Relaxed structures: Cd3HgSeTe3

Films of Cd3HgSeTe3 with (11-20) faces were cut to different thicknesses. Each has the bulk's composition, and bare surfaces. Indices refer to the conventional cell of the ordered crystal (R3m). The in-plane lattice was held at the bulk's, and all atoms relaxed.

The (11-20) surface of Cd3HgSeTe3 (R3m), 4.5 Å film, relaxed in PBEsol (Quantum ESPRESSO):
16
Lattice="15.0183 0.0006 0 -1.3699 7.7351 0 0 0 15.2654" pbc="T T F"
Te 0.723 1.737 6.154
Te 7.66 5.462 6.203
Te 3.492 7.457 6.185
Se 11.711 3.601 6.46
Cd 3.281 1.747 7.253
Hg 14.179 3.713 7.333
Cd 10.214 5.552 7.301
Cd 6.06 7.475 7.258
Hg 13.494 7.58 7.933
Cd 10.899 1.685 7.964
Cd 6.745 3.608 8.008
Cd 2.596 5.615 8.012
Se 11.026 7.469 8.806
Te 8.345 1.594 9.062
Te 4.177 3.589 9.081
Te 0.038 5.605 9.112

The (11-20) surface of Cd3HgSeTe3 (R3m), 6.8 Å film, relaxed in PBEsol (Quantum ESPRESSO):
24
Lattice="15.0183 0.0006 0 -1.3699 7.7351 0 0 0 17.5308" pbc="T T F"
Te 0.594 1.43 6.233
Te 3.393 7.214 6.249
Te 7.618 5.304 6.278
Se 11.568 3.462 6.503
Cd 3.26 1.687 6.952
Hg 14.107 3.612 6.995
Cd 6.05 7.471 6.953
Cd 10.244 5.613 7.11
Hg 0.089 0.336 8.765
Te 8.33 1.626 8.765
Cd 11.127 2.146 8.765
Te 4.19 3.572 8.765
Cd 6.996 4.138 8.765
Te 0.045 5.534 8.765
Cd 2.835 6.077 8.765
Se 11.033 7.484 8.765
Cd 10.244 5.613 10.421
Hg 14.107 3.612 10.536
Cd 3.26 1.687 10.579
Cd 6.05 7.471 10.578
Se 11.568 3.462 11.027
Te 0.594 1.43 11.298
Te 7.618 5.304 11.253
Te 3.393 7.214 11.282

The (11-20) surface of Cd3HgSeTe3 (R3m), 9.1 Å film, relaxed in PBEsol (Quantum ESPRESSO):
32
Lattice="15.0183 0.0006 0 -1.3699 7.7351 0 0 0 19.7962" pbc="T T F"
Te 0.597 1.517 6.112
Te 7.635 5.335 6.202
Te 3.42 7.262 6.177
Se 11.593 3.465 6.554
Cd 3.213 1.632 7.046
Cd 6.038 7.416 7.085
Hg 14.122 3.595 7.17
Cd 10.182 5.528 7.283
Hg 14.982 0.081 8.394
Cd 6.91 3.988 8.527
Cd 2.759 5.96 8.543
Cd 11.107 2.044 8.69
Te 8.313 1.559 8.9
Te 4.14 3.508 8.853
Se 10.99 7.402 8.894
Te 0.009 5.46 8.979
Te 0.694 1.593 10.817
Se 11.675 3.535 10.902
Te 7.628 5.427 10.897
Te 3.455 7.376 10.943
Cd 10.422 5.912 11.107
Cd 7.595 0.121 11.269
Cd 3.444 2.092 11.253
Hg 14.297 3.948 11.402
Cd 10.867 1.661 12.513
Hg 13.437 7.463 12.626
Cd 6.723 3.548 12.711
Cd 2.528 5.5 12.75
Se 10.908 7.333 13.242
Te 8.32 1.468 13.594
Te 4.105 3.394 13.62
Te -0.088 5.385 13.685

The (11-20) surface of Cd3HgSeTe3 (R3m), 11.3 Å film, relaxed in PBEsol (Quantum ESPRESSO):
40
Lattice="15.0183 0.0006 0 -1.3699 7.7351 0 0 0 22.0617" pbc="T T F"
Te 0.568 1.393 6.162
Te 7.635 5.283 6.245
Te 3.389 7.187 6.18
Se 11.517 3.425 6.61
Cd 3.212 1.596 6.978
Hg 14.066 3.51 7.04
Cd 6.021 7.387 6.994
Cd 10.182 5.549 7.296
Hg -0.01 0.168 8.603
Cd 6.938 4.002 8.63
Cd 2.775 5.954 8.613
Te 4.154 3.497 8.744
Te 8.308 1.545 8.776
Cd 11.091 2.067 8.819
Te 0.003 5.447 8.763
Se 10.987 7.423 8.902
Cd 7.562 0.062 11.031
Te 0.649 1.511 11.031
Cd 3.426 2.037 11.031
Se 11.624 3.5 11.031
Hg 14.271 3.956 11.031
Te 7.629 5.367 11.031
Cd 10.426 5.918 11.031
Te 3.42 7.302 11.031
Cd 11.091 2.067 13.243
Se 10.987 7.423 13.159
Te 8.308 1.545 13.285
Te 4.154 3.497 13.318
Te 0.003 5.447 13.299
Cd 6.938 4.002 13.431
Cd 2.775 5.954 13.449
Hg -0.01 0.168 13.458
Cd 10.182 5.549 14.766
Hg 14.066 3.51 15.022
Cd 3.212 1.596 15.084
Cd 6.021 7.387 15.067
Se 11.517 3.425 15.452
Te 7.635 5.283 15.816
Te 0.568 1.393 15.899
Te 3.389 7.187 15.882
